Monoclinic Ag2TlInI4 from first principles

Ag2TlInI4 was modelled from Na2TlInBr4 (P2/m) by replacing Br by I, then replacing Na by Ag.

Our DFT code relaxed the cell in r2SCAN, with our DFT code's soft PAW datasets, plane waves to 500 eV, Gaussian smearing of 0.02 eV. That geometry also served for the hybrid HSE06 (VASP). A copy was also relaxed with PBEsol (our DFT code).

Computing times, on virtual CPUs of a shared AMD EPYC server
Method | k-points | One run
r2SCAN (our DFT code) | 3×5×3 | 43 s on 1 CPU
PBEsol (our DFT code) | 3×5×3 | 33 s on 1 CPU
r2SCAN+rVV10 (our DFT code) | 3×5×3 | 26 s on 1 CPU
HSE06 (VASP) | 2×3×2 | not given
r2SCAN50 (our DFT code) | 2×3×2 | 1.8 min on 1 CPU
One run is the wall time to compute the 8-atom cell from scratch, at fixed geometry with those k-points, plus any analysis of its bands, orbitals and charges, which differs between methods.

Spin-orbit coupling is left out of the properties listed below, though the crystal holds I and Tl. The formation energy's elemental references include the I2 molecule.

data_Ag2TlInI4
_symmetry_space_group_name_H-M 'P2/m'
_symmetry_Int_Tables_number 10
_cell_length_a 7.824
_cell_length_b 4.529
_cell_length_c 8.306
_cell_angle_alpha 90
_cell_angle_beta 108.27
_cell_angle_gamma 90
loop_
_atom_site_label
_atom_site_fract_x
_atom_site_fract_y
_atom_site_fract_z
Ag1 0 0 0
Ag2 0.5 0.5 0
I1 0.736 0 0.2091
I2 0.2381 0.5 0.21
In1 0.5 0 0.5
Tl1 0 0.5 0.5

Property | Method and value
Band gap (eV) | r2SCAN gives 1.97, HSE06 gives 2.34, PBEsol gives 1.32
Formation energy (eV/atom) | r2SCAN gives −0.555, PBEsol gives −0.463
Volume per atom (Å³) | r2SCAN gives 34.94, PBEsol gives 32.52
Bulk modulus (GPa) | PBEsol gives 30

In r2SCAN the gap is indirect; the valence edge is mainly I p and In s; the conduction edge is mainly Ag s and In p. r2SCAN50 typically makes a semiconductor's gap 2.2 eV too wide. The hybrid r2SCAN50 in our DFT code disagrees on the band gap, giving 4.33 eV.

At 0 K, r2SCAN finds a vibration that is very soft or unstable.